Relaxed structures: CuAlSe2

The amount of In in CuAlSe2 was varied, by putting it in place of one Cu atom in cells of 40 and 16 atoms. In each cell the atoms and the lattice relaxed.

CuAlSe2 (I-42d), relaxed in r2SCAN+SOC (our DFT code):
{"group": "I-42d", "cell": {"a": 5.595, "c": 11.047}, "sites": [["Al", "4b", 0, 0, 0.5], ["Cu", "4a", 0, 0, 0], ["Se", "8d", 0.2475, 0.25, 0.625]]}

CuAlSe2 (I-42d), relaxed in AM05 (SIESTA):
{"group": "I-42d", "cell": {"a": 5.617, "c": 11.134}, "sites": [["Al", "4b", 0, 0, 0.5], ["Cu", "4a", 0, 0, 0], ["Se", "8d", 0.2491, 0.25, 0.625]]}

In substituting for Cu in CuAlSe2 (I-42d), 10% In, relaxed in r2SCAN (our DFT code):
{"group": "I-4", "cell": {"a": 12.703, "c": 11.09}, "sites": [["Al", "2b", 0, 0, 0.5], ["Al", "2c", 0, 0.5, 0.25], ["Al", "8g", 0.0974, 0.8078, 0.7468], ["Al", "8g", 0.1047, 0.295, 0.0068], ["Cu", "2a", 0, 0, 0], ["Cu", "8g", 0.1058, 0.7983, 0.2472], ["Cu", "8g", 0.1072, 0.2971, 0.4912], ["In", "2d", 0, 0.5, 0.75], ["Se", "8g", 0.0427, 0.1482, 0.371], ["Se", "8g", 0.0461, 0.6495, 0.1254], ["Se", "8g", 0.051, 0.152, 0.8768], ["Se", "8g", 0.0588, 0.6789, 0.5975], ["Se", "8g", 0.242, 0.7497, 0.8693]]}

In substituting for Cu in CuAlSe2 (I-42d), 10% In, relaxed in PBEsol (our DFT code):
{"group": "I-4", "cell": {"a": 12.595, "c": 11.093}, "sites": [["Al", "2b", 0, 0, 0.5], ["Al", "2c", 0, 0.5, 0.25], ["Al", "8g", 0.0972, 0.8077, 0.7472], ["Al", "8g", 0.1045, 0.2945, 0.0072], ["Cu", "2a", 0, 0, 0], ["Cu", "8g", 0.1055, 0.7986, 0.2478], ["Cu", "8g", 0.1078, 0.2972, 0.4908], ["In", "2d", 0, 0.5, 0.75], ["Se", "8g", 0.0422, 0.1505, 0.3714], ["Se", "8g", 0.0483, 0.6509, 0.1259], ["Se", "8g", 0.0522, 0.1495, 0.877], ["Se", "8g", 0.0565, 0.6775, 0.5975], ["Se", "8g", 0.2433, 0.7473, 0.8693]]}

In substituting for Cu in CuAlSe2 (I-42d), 10% In, relaxed in r2SCAN+SOC (our DFT code):
{"group": "I-4", "cell": {"a": 12.702, "c": 11.092}, "sites": [["Al", "2b", 0, 0, 0.5], ["Al", "2c", 0, 0.5, 0.25], ["Al", "8g", 0.0974, 0.8078, 0.7469], ["Al", "8g", 0.1046, 0.295, 0.0068], ["Cu", "2a", 0, 0, 0], ["Cu", "8g", 0.1058, 0.7983, 0.2472], ["Cu", "8g", 0.1072, 0.2971, 0.4912], ["In", "2d", 0, 0.5, 0.75], ["Se", "8g", 0.0427, 0.1482, 0.371], ["Se", "8g", 0.0461, 0.6495, 0.1254], ["Se", "8g", 0.051, 0.1521, 0.8768], ["Se", "8g", 0.0588, 0.6788, 0.5976], ["Se", "8g", 0.2421, 0.7497, 0.8693]]}

In substituting for Cu in CuAlSe2 (I-42d), 10% In, relaxed in AM05 (SIESTA):
{"group": "I-4", "cell": {"a": 12.761, "c": 11.161}, "sites": [["Al", "2b", 0, 0, 0.5], ["Al", "2c", 0, 0.5, 0.25], ["Al", "8g", 0.097, 0.8086, 0.7464], ["Al", "8g", 0.1052, 0.2945, 0.0068], ["Cu", "2a", 0, 0, 0], ["Cu", "8g", 0.1064, 0.7974, 0.2466], ["Cu", "8g", 0.1082, 0.2968, 0.4903], ["In", "2d", 0, 0.5, 0.75], ["Se", "8g", 0.0416, 0.1492, 0.371], ["Se", "8g", 0.0461, 0.6497, 0.1252], ["Se", "8g", 0.0515, 0.151, 0.8768], ["Se", "8g", 0.058, 0.6785, 0.5975], ["Se", "8g", 0.2419, 0.7491, 0.8688]]}

In substituting for Cu in CuAlSe2 (I-42d), 25% In, relaxed in r2SCAN (our DFT code):
16
Lattice="2.8832 -2.8989 -5.4963 2.8832 -2.8989 5.4963 -5.9283 -5.9597 0" pbc="T T T"
Cu -3.005 -5.919 -2.712
Al -0.041 -2.939 -2.636
Se -1.506 -7.436 -1.425
Se 1.295 -4.187 -1.066
Cu -0.238 -11.582 -0.008
Al -2.954 -8.788 0.004
Al 2.711 -8.848 0.004
Cu -0.005 -6.054 -0.008
Se -4.249 -7.121 1.081
Se -1.76 -4.717 1.081
Se 1.435 -7.354 1.475
Se 4.25 -4.323 1.475
In -0.041 -2.939 2.554
Al -3.005 -5.919 2.673
Se -1.621 -7.301 4.071
Se 1.507 -4.59 4.43

In substituting for Cu in CuAlSe2 (I-42d), 25% In, relaxed in PBEsol (our DFT code):
16
Lattice="2.8469 -2.8681 -5.5149 2.8469 -2.8681 5.5149 -5.8515 -5.8941 0" pbc="T T T"
Cu -2.965 -5.855 -2.711
Al -0.039 -2.908 -2.642
Se -1.473 -7.31 -1.426
Se 1.292 -4.174 -1.069
Cu -0.262 -11.452 -0.019
Al 2.662 -8.76 0.012
Al -2.898 -8.685 0.012
Cu 0.026 -5.993 -0.019
Se -4.226 -7.026 1.071
Se -1.704 -4.683 1.071
Se 1.379 -7.281 1.493
Se 4.236 -4.27 1.493
In -0.039 -2.908 2.547
Al -2.965 -5.855 2.685
Se -1.611 -7.268 4.089
Se 1.476 -4.509 4.445

In substituting for Cu in CuAlSe2 (I-42d), 25% In, relaxed in r2SCAN+SOC (our DFT code):
16
Lattice="2.8829 -2.8987 -5.4974 2.8829 -2.8987 5.4974 -5.9276 -5.9591 0" pbc="T T T"
Cu -3.004 -5.919 -2.713
Al -0.04 -2.939 -2.637
Se -1.506 -7.435 -1.425
Se 1.295 -4.187 -1.067
Cu -0.238 -11.581 -0.008
Al -2.953 -8.787 0.005
Al 2.711 -8.847 0.005
Cu -0.005 -6.054 -0.008
Se -4.249 -7.12 1.082
Se -1.759 -4.717 1.082
Se 1.435 -7.353 1.475
Se 4.25 -4.323 1.475
In -0.04 -2.939 2.555
Al -3.004 -5.919 2.674
Se -1.62 -7.301 4.072
Se 1.507 -4.59 4.431

In substituting for Cu in CuAlSe2 (I-42d), 25% In, relaxed in AM05 (SIESTA):
16
Lattice="2.896 -2.9137 -5.5127 2.896 -2.9137 5.5127 -5.9632 -5.9986 0" pbc="T T T"
Cu -3.024 -5.956 -2.694
Al -0.043 -2.957 -2.633
Se -1.502 -7.463 -1.427
Se 1.32 -4.218 -1.067
Cu -0.289 -11.643 -0.019
Al 2.702 -8.907 0.009
Al -2.959 -8.832 0.009
Cu 0.032 -6.096 -0.019
Se -4.294 -7.153 1.063
Se -1.755 -4.758 1.063
Se 1.43 -7.406 1.503
Se 4.276 -4.334 1.503
In -0.043 -2.957 2.532
Al -3.024 -5.956 2.67
Se -1.65 -7.362 4.086
Se 1.49 -4.609 4.446
